Relaxed structures: Pd5AuSn3

Hydrostatic pressure was applied to Pd5AuSn3. The atoms and the lattice relaxed at each pressure.

Pd5AuSn3 (P63/mcm), unstable to distortion according to a learned potential, relaxed in PBEsol:
{"group": "P6_3/mcm", "cell": {"a": 7.904, "c": 5.585}, "sites": [["Au", "2b", 0, 0, 0], ["Pd", "4d", "1/3", "2/3", 0], ["Pd", "6g", 0, 0.3022, 0.25], ["Sn", "6g", 0, 0.366, 0.75]]}

Pd5AuSn3 (P63/mcm), unstable to distortion according to a learned potential, relaxed in r2SCAN+SOC:
{"group": "P6_3/mcm", "cell": {"a": 7.956, "c": 5.623}, "sites": [["Au", "2b", 0, 0, 0], ["Pd", "4d", "1/3", "2/3", 0], ["Pd", "6g", 0, 0.3013, 0.25], ["Sn", "6g", 0, 0.3673, 0.75]]}

Pd5AuSn3 (P63/mcm), unstable to distortion according to a learned potential, relaxed in HSE12:
{"group": "P6_3/mcm", "cell": {"a": 7.928, "c": 5.612}, "sites": [["Au", "2b", 0, 0, 0], ["Pd", "4d", "1/3", "2/3", 0], ["Pd", "6g", 0, 0.302, 0.25], ["Sn", "6g", 0, 0.3672, 0.75]]}

Pd5AuSn3 (P63/mcm), unstable to distortion according to a learned potential, relaxed in HSE06:
{"group": "P6_3/mcm", "cell": {"a": 7.941, "c": 5.621}, "sites": [["Au", "2b", 0, 0, 0], ["Pd", "4d", "1/3", "2/3", 0], ["Pd", "6g", 0, 0.302, 0.25], ["Sn", "6g", 0, 0.367, 0.75]]}

Pd5AuSn3 (P63/mcm), at 2.5 GPa, relaxed in r2SCAN:
{"group": "P6_3/mcm", "cell": {"a": 7.917, "c": 5.595}, "sites": [["Au", "2b", 0, 0, 0], ["Pd", "4d", "1/3", "2/3", 0], ["Pd", "6g", 0, 0.3022, 0.25], ["Sn", "6g", 0, 0.3667, 0.75]]}

Pd5AuSn3 (P63/mcm), at 2.5 GPa, relaxed in PBEsol:
{"group": "P6_3/mcm", "cell": {"a": 7.867, "c": 5.553}, "sites": [["Au", "2b", 0, 0, 0], ["Pd", "4d", "1/3", "2/3", 0], ["Pd", "6g", 0, 0.3027, 0.25], ["Sn", "6g", 0, 0.3656, 0.75]]}

Pd5AuSn3 (P63/mcm), at 2.5 GPa, relaxed in HSE06:
{"group": "P6_3/mcm", "cell": {"a": 7.901, "c": 5.586}, "sites": [["Au", "2b", 0, 0, 0], ["Pd", "4d", "1/3", "2/3", 0], ["Pd", "6g", 0, 0.3024, 0.25], ["Sn", "6g", 0, 0.3666, 0.75]]}

Pd5AuSn3 (P63/mcm), at 5 GPa, relaxed in r2SCAN:
{"group": "P6_3/mcm", "cell": {"a": 7.88, "c": 5.564}, "sites": [["Au", "2b", 0, 0, 0], ["Pd", "4d", "1/3", "2/3", 0], ["Pd", "6g", 0, 0.3026, 0.25], ["Sn", "6g", 0, 0.3662, 0.75]]}

Pd5AuSn3 (P63/mcm), at 5 GPa, relaxed in PBEsol:
{"group": "P6_3/mcm", "cell": {"a": 7.832, "c": 5.524}, "sites": [["Au", "2b", 0, 0, 0], ["Pd", "4d", "1/3", "2/3", 0], ["Pd", "6g", 0, 0.3031, 0.25], ["Sn", "6g", 0, 0.3652, 0.75]]}

Pd5AuSn3 (P63/mcm), at 5 GPa, relaxed in HSE06:
{"group": "P6_3/mcm", "cell": {"a": 7.864, "c": 5.555}, "sites": [["Au", "2b", 0, 0, 0], ["Pd", "4d", "1/3", "2/3", 0], ["Pd", "6g", 0, 0.3028, 0.25], ["Sn", "6g", 0, 0.3662, 0.75]]}

Pd5AuSn3 (P63/mcm), at 7.5 GPa, relaxed in r2SCAN:
{"group": "P6_3/mcm", "cell": {"a": 7.846, "c": 5.535}, "sites": [["Au", "2b", 0, 0, 0], ["Pd", "4d", "1/3", "2/3", 0], ["Pd", "6g", 0, 0.303, 0.25], ["Sn", "6g", 0, 0.3659, 0.75]]}

Pd5AuSn3 (P63/mcm), at 7.5 GPa, relaxed in PBEsol:
{"group": "P6_3/mcm", "cell": {"a": 7.799, "c": 5.498}, "sites": [["Au", "2b", 0, 0, 0], ["Pd", "4d", "1/3", "2/3", 0], ["Pd", "6g", 0, 0.3035, 0.25], ["Sn", "6g", 0, 0.3648, 0.75]]}

Pd5AuSn3 (P63/mcm), at 7.5 GPa, relaxed in r2SCAN+SOC:
{"group": "P6_3/mcm", "cell": {"a": 7.844, "c": 5.53}, "sites": [["Au", "2b", 0, 0, 0], ["Pd", "4d", "1/3", "2/3", 0], ["Pd", "6g", 0, 0.3027, 0.25], ["Sn", "6g", 0, 0.3659, 0.75]]}

Pd5AuSn3 (P63/mcm), at 7.5 GPa, relaxed in HSE12:
{"group": "P6_3/mcm", "cell": {"a": 7.82, "c": 5.519}, "sites": [["Au", "2b", 0, 0, 0], ["Pd", "4d", "1/3", "2/3", 0], ["Pd", "6g", 0, 0.303, 0.25], ["Sn", "6g", 0, 0.3661, 0.75]]}

Pd5AuSn3 (P63/mcm), at 7.5 GPa, relaxed in HSE06:
{"group": "P6_3/mcm", "cell": {"a": 7.83, "c": 5.527}, "sites": [["Au", "2b", 0, 0, 0], ["Pd", "4d", "1/3", "2/3", 0], ["Pd", "6g", 0, 0.3031, 0.25], ["Sn", "6g", 0, 0.3659, 0.75]]}
